Relaxed structures: MgGeO3

In MgGeO3, one Ge atom in 6 was replaced by Mn, Cu or As. All runs used one cell of 30 atoms, in which the atoms and the lattice relaxed.

MgGeO3 (Cmcm), relaxed in optPBE-vdW (VASP):
{"group": "Cmcm", "cell": {"a": 2.85, "b": 9.462, "c": 7.021}, "sites": [["Ge", "4a", 0, 0, 0], ["Mg", "4c", 0, 0.2603, 0.25], ["O", "4c", 0, 0.0848, 0.75], ["O", "8f", 0, 0.3682, 0.5602]]}

Mn substituting for Ge in MgGeO3 (Cmcm), 1 in 6, spin-polarized, relaxed in r2SCAN (our DFT code):
{"group": "C2/m", "cell": {"a": 9.326, "b": 8.428, "c": 6.929, "beta": 90.17}, "sites": [["Ge", "2c", 0, 0, 0.5], ["Ge", "4g", 0, 0.3329, 0], ["Ge", "4h", 0, 0.3337, 0.5], ["Mg", "4i", 0.2417, 0.5, 0.2422], ["Mg", "8j", 0.2396, 0.1662, 0.2522], ["Mn", "2a", 0, 0, 0], ["O", "4i", 0.0828, 0, 0.2514], ["O", "4i", 0.1308, 0.5, 0.5613], ["O", "4i", 0.1314, 0.5, 0.9409], ["O", "8j", 0.0835, 0.3335, 0.2499], ["O", "8j", 0.1309, 0.1668, 0.9405], ["O", "8j", 0.131, 0.1671, 0.5607]]}

Mn substituting for Ge in MgGeO3 (Cmcm), 1 in 6, spin-polarized, relaxed in PBEsol (our DFT code):
{"group": "C2/m", "cell": {"a": 9.344, "b": 8.455, "c": 6.938, "beta": 90.16}, "sites": [["Ge", "2c", 0, 0, 0.5], ["Ge", "4g", 0, 0.3327, 0], ["Ge", "4h", 0, 0.3338, 0.5], ["Mg", "4i", 0.2424, 0.5, 0.2408], ["Mg", "8j", 0.2392, 0.1659, 0.2524], ["Mn", "2a", 0, 0, 0], ["O", "4i", 0.0822, 0, 0.2509], ["O", "4i", 0.1317, 0.5, 0.5608], ["O", "4i", 0.1324, 0.5, 0.9411], ["O", "8j", 0.084, 0.3336, 0.2497], ["O", "8j", 0.131, 0.1657, 0.9411], ["O", "8j", 0.132, 0.1672, 0.5604]]}

Mn substituting for Ge in MgGeO3 (Cmcm), 1 in 6, spin-polarized, relaxed in optPBE-vdW (VASP):
{"group": "C2/m", "cell": {"a": 9.441, "b": 8.547, "c": 7.017, "beta": 90.13}, "sites": [["Ge", "2c", 0, 0, 0.5], ["Ge", "4g", 0, 0.3326, 0], ["Ge", "4h", 0, 0.3338, 0.5], ["Mg", "4i", 0.242, 0.5, 0.2389], ["Mg", "8j", 0.2393, 0.166, 0.2536], ["Mn", "2a", 0, 0, 0], ["O", "4i", 0.084, 0, 0.2514], ["O", "4i", 0.1316, 0.5, 0.5617], ["O", "4i", 0.1325, 0.5, 0.9404], ["O", "8j", 0.0855, 0.3336, 0.2496], ["O", "8j", 0.1313, 0.166, 0.9399], ["O", "8j", 0.1321, 0.1674, 0.561]]}

Cu substituting for Ge in MgGeO3 (Cmcm), 1 in 6, spin-polarized, relaxed in r2SCAN (our DFT code):
{"group": "C2/m", "cell": {"a": 9.338, "b": 8.462, "c": 6.909, "beta": 90.92}, "sites": [["Cu", "2a", 0, 0, 0], ["Ge", "2c", 0, 0, 0.5], ["Ge", "4g", 0, 0.3331, 0], ["Ge", "4h", 0, 0.3343, 0.5], ["Mg", "4i", 0.2419, 0.5, 0.2408], ["Mg", "8j", 0.239, 0.1666, 0.2447], ["O", "4i", 0.0838, 0, 0.2503], ["O", "4i", 0.1309, 0.5, 0.5652], ["O", "4i", 0.1315, 0.5, 0.9455], ["O", "8j", 0.083, 0.3339, 0.2529], ["O", "8j", 0.1306, 0.1649, 0.5622], ["O", "8j", 0.1349, 0.1737, 0.9442]]}

Cu substituting for Ge in MgGeO3 (Cmcm), 1 in 6, spin-polarized, relaxed in PBEsol (our DFT code):
{"group": "C2/m", "cell": {"a": 9.352, "b": 8.495, "c": 6.924, "beta": 90.89}, "sites": [["Cu", "2a", 0, 0, 0], ["Ge", "2c", 0, 0, 0.5], ["Ge", "4g", 0, 0.3333, 0], ["Ge", "4h", 0, 0.3344, 0.5], ["Mg", "4i", 0.2421, 0.5, 0.2397], ["Mg", "8j", 0.2385, 0.1663, 0.2469], ["O", "4i", 0.0838, 0, 0.2515], ["O", "4i", 0.1319, 0.5, 0.5645], ["O", "4i", 0.1324, 0.5, 0.9457], ["O", "8j", 0.0833, 0.3341, 0.2528], ["O", "8j", 0.1316, 0.1654, 0.5622], ["O", "8j", 0.1359, 0.1733, 0.9456]]}

Cu substituting for Ge in MgGeO3 (Cmcm), 1 in 6, spin-polarized, relaxed in optPBE-vdW (VASP):
{"group": "C2/m", "cell": {"a": 9.452, "b": 8.594, "c": 7.006, "beta": 90.88}, "sites": [["Cu", "2a", 0, 0, 0], ["Ge", "2c", 0, 0, 0.5], ["Ge", "4g", 0, 0.3333, 0], ["Ge", "4h", 0, 0.3344, 0.5], ["Mg", "4i", 0.2417, 0.5, 0.2397], ["Mg", "8j", 0.2386, 0.1665, 0.2461], ["O", "4i", 0.0862, 0, 0.2531], ["O", "4i", 0.1318, 0.5, 0.5655], ["O", "4i", 0.1325, 0.5, 0.9456], ["O", "8j", 0.0847, 0.334, 0.253], ["O", "8j", 0.1315, 0.1655, 0.5637], ["O", "8j", 0.1366, 0.1748, 0.9443]]}

As substituting for Ge in MgGeO3 (Cmcm), 1 in 6, relaxed in r2SCAN (our DFT code):
{"group": "C2/m", "cell": {"a": 9.387, "b": 8.504, "c": 6.976, "beta": 90.2}, "sites": [["As", "2a", 0, 0, 0], ["Ge", "2c", 0, 0, 0.5], ["Ge", "4g", 0, 0.336, 0], ["Ge", "4h", 0, 0.3327, 0.5], ["Mg", "4i", 0.2361, 0.5, 0.2688], ["Mg", "8j", 0.2407, 0.1681, 0.2446], ["O", "4i", 0.0882, 0, 0.2567], ["O", "4i", 0.1301, 0.5, 0.9412], ["O", "4i", 0.1306, 0.5, 0.559], ["O", "8j", 0.0826, 0.3331, 0.2521], ["O", "8j", 0.1298, 0.1665, 0.5638], ["O", "8j", 0.134, 0.1746, 0.9428]]}

As substituting for Ge in MgGeO3 (Cmcm), 1 in 6, relaxed in PBEsol (our DFT code):
{"group": "C2/m", "cell": {"a": 9.41, "b": 8.532, "c": 6.986, "beta": 90.12}, "sites": [["As", "2a", 0, 0, 0], ["Ge", "2c", 0, 0, 0.5], ["Ge", "4g", 0, 0.3356, 0], ["Ge", "4h", 0, 0.3329, 0.5], ["Mg", "4i", 0.2363, 0.5, 0.2625], ["Mg", "8j", 0.2405, 0.168, 0.248], ["O", "4i", 0.0879, 0, 0.2561], ["O", "4i", 0.1311, 0.5, 0.9419], ["O", "4i", 0.1314, 0.5, 0.5585], ["O", "8j", 0.0828, 0.333, 0.2516], ["O", "8j", 0.1308, 0.1668, 0.5624], ["O", "8j", 0.1347, 0.1735, 0.9426]]}

As substituting for Ge in MgGeO3 (Cmcm), 1 in 6, relaxed in optPBE-vdW (VASP):
{"group": "C2/m", "cell": {"a": 9.517, "b": 8.63, "c": 7.076, "beta": 90.39}, "sites": [["As", "2a", 0, 0, 0], ["Ge", "2c", 0, 0, 0.5], ["Ge", "4g", 0, 0.3364, 0], ["Ge", "4h", 0, 0.3322, 0.5], ["Mg", "4i", 0.2348, 0.5, 0.2771], ["Mg", "8j", 0.2404, 0.1684, 0.2406], ["O", "4i", 0.0903, 0, 0.2569], ["O", "4i", 0.1306, 0.5, 0.9411], ["O", "4i", 0.1315, 0.5, 0.5599], ["O", "8j", 0.0843, 0.3331, 0.2529], ["O", "8j", 0.1304, 0.1661, 0.5653], ["O", "8j", 0.1349, 0.1753, 0.9438]]}
